Ta8Ga (I4/mmm)

This crystal was built from Ta8Al (I4/mmm) by replacing Al by Ga.

Structure relaxed by r2SCAN in our DFT code. Relaxed separately: the hybrid HSE06 (our DFT code), PBEsol (our DFT code) and the machine-learned potential PET-OMat-S.

Computing times, on virtual CPUs of a shared AMD EPYC server
Method | k-points | One run
r2SCAN (our DFT code) | 9×9×9 | 83 s on 1 CPU
PBEsol (our DFT code) | 9×9×9 | 48 s on 1 CPU
r2SCAN+SOC (our DFT code) | 9×9×9 | 82 s on 2 CPUs
MS0 (VASP) | 9×9×9 | not given
HSE06 (our DFT code) | 9×9×9 | 42 s on 16 CPUs
PET-OMat-S | n/a | under 1 s on 1 CPU
One run is the wall time to compute the 9-atom cell from scratch, at fixed geometry with those k-points, plus any analysis of its bands, orbitals and charges, which differs between methods.

HSE06 tends to make a metal's bands too wide and its moments too large, so a GGA is often nearer to measurement. The density of states is a broadened average over interpolated bands, and can be 20% or more from the value at the Fermi level itself.

The crystal is tetragonal (I4/mmm). Its primitive cell in extended XYZ format, in Å:
9
Lattice="0 0 -3.4331 4.822 -4.822 -1.7165 -4.822 -4.822 1.7165" pbc="T T T"
Ga 0 0 0
Ta -1.588 -1.588 -1.717
Ta -3.234 -3.234 0
Ta 1.588 -1.588 -1.717
Ta 3.234 -3.234 -3.433
Ta -1.627 -4.822 -1.717
Ta 1.627 -4.822 -1.717
Ta 0 -6.449 0
Ta 0 -3.195 0

At 0 K, r2SCAN finds no imaginary vibration at the zone centre, though PBEsol finds almost no stiffness against one strain.

Property | r2SCAN | HSE06 | PBEsol | PET-OMat-S
Formation energy (eV/atom) | −0.056 | −0.086 | −0.043 | −0.038
Volume per atom (Å³) | 17.74 | 17.80 | 17.38 | 17.98
Bulk modulus (GPa) | n/a | n/a | n/a | 176
Density of states at E_F (states/eV per atom) | 0.88 | 0.69 | 0.97 | n/a
Highest phonon at Γ (cm⁻¹) | 188 | n/a | 187 | 183

It has no band gap in r2SCAN, and the states at the Fermi level are mainly Ta d. It has none in HSE06 either.